Crystal record: ErMn2In2Al8 (Cmcm)

The starting structure is that of TbFe2Al10 (Cmcm), with Tb replaced by Er, Fe replaced by Mn, and the Al on one of its sites replaced by In.

VASP relaxed the atoms and the lattice in PBE, with PBE PAW potentials (Al, Mn_pv, In_d, Er_3), a 520 eV cutoff, Gaussian smearing of 0.1 eV and 4×4×3 k-points along the computed cell's own vectors. The spins are collinear and spin–orbit coupling is left out, so no moment has an orbital part. An atom's moment is the part within a sphere round it, so the atoms' moments needn't add up to the cell's. In a test, such moments on V to Ni lay typically 0.2 to 0.4 μB from measured ordered moments. In a test, a search of spin orders like the one below ended with antiparallel spins for three in four known antiferromagnets, and with parallel ones for seven in eight ferromagnets.

Computing times, on virtual CPUs of a shared server
Method | k-points | Work | Runs | Total CPU time
PBE (VASP) | 4×4×3 | 1 cell of 26 atoms, relaxed | 5 | 3.9 h
A total includes any relaxation, mostly from another method's geometry, and further runs for band edges, spin states, other properties or references, whose cells and meshes can differ.

The 4f electrons of Er are frozen in the core, as in Er³⁺, so no computed moment includes theirs. By Hund's rules the free ion has 9 μB, from spin and orbit together, and a crystal's field can lower that. The PBE formation energy is against the pure elements, each relaxed by the same method, and has no fitted corrections. In a test on known compounds, such values lay typically 0.05 eV per atom from measured enthalpies, and over 0.18 in one case of ten. It doesn't show whether the crystal is stable against other compounds.

Property | Method and value
Net spin moment of the 26-atom cell, without the 4f electrons of Er | PBE gives 4.25 μB
Formation energy | PBE gives −0.144 eV/atom
Volume | PBE gives 17.25 Å³ per atom

In PBE the state given has parallel spins, and no gap or one of under 0.1 eV. Its spins started with sizes of 4 μB on Mn. The crystal was first relaxed from a start with parallel spins, and two other patterns of signs were then tried at that geometry. The first state is the one given. The nearest other had antiparallel spins that cancel, and lay 35 meV per atom of Mn above it. An order that wasn't tried may lie lower. The relaxation kept the symmetry of the atoms and their starting spins. Any distortions of under 0.02 Å were then averaged out.

The crystal is orthorhombic (Cmcm). Its 26-atom cell in JSON:
{"lattice_angstrom": [[4.5718, -5.4049, 0.0], [4.5718, 5.4049, 0.0], [0.0, 0.0, 9.074]], "species": ["Al", "Al", "Al", "Al", "Al", "Al", "Al", "Al", "Al", "Al", "Al", "Al", "Al", "Al", "Al", "Al", "Mn", "Mn", "Mn", "Mn", "In", "In", "In", "In", "Er", "Er"], "fractional": [[0.928, 0.6269, 0.75], [0.6269, 0.928, 0.25], [0.072, 0.3731, 0.25], [0.3731, 0.072, 0.75], [0.019, 0.2829, 0.75], [0.2829, 0.019, 0.25], [0.981, 0.7171, 0.25], [0.7171, 0.981, 0.75], [0.3259, 0.6741, 0.3974], [0.6741, 0.3259, 0.6026], [0.3259, 0.6741, 0.1026], [0.6741, 0.3259, 0.8974], [0.1227, 0.8773, 0.9529], [0.8773, 0.1227, 0.0471], [0.1227, 0.8773, 0.5471], [0.8773, 0.1227, 0.4529], [0.0, 0.5, 0.0], [0.5, 0.0, 0.0], [0.0, 0.5, 0.5], [0.5, 0.0, 0.5], [0.2909, 0.2909, 0.0], [0.2909, 0.2909, 0.5], [0.7091, 0.7091, 0.0], [0.7091, 0.7091, 0.5], [0.358, 0.642, 0.75], [0.642, 0.358, 0.25]]}

Spin moments in μB, without the 4f electrons of Er, in the same order of atoms:
PBE: −0.01 −0.01 −0.01 −0.01 −0.01 −0.01 −0.01 −0.01 −0.01 −0.01 −0.01 −0.01 −0.01 −0.01 −0.01 −0.01 1.20 1.20 1.20 1.20 −0.02 −0.02 −0.02 −0.02 −0.09 −0.09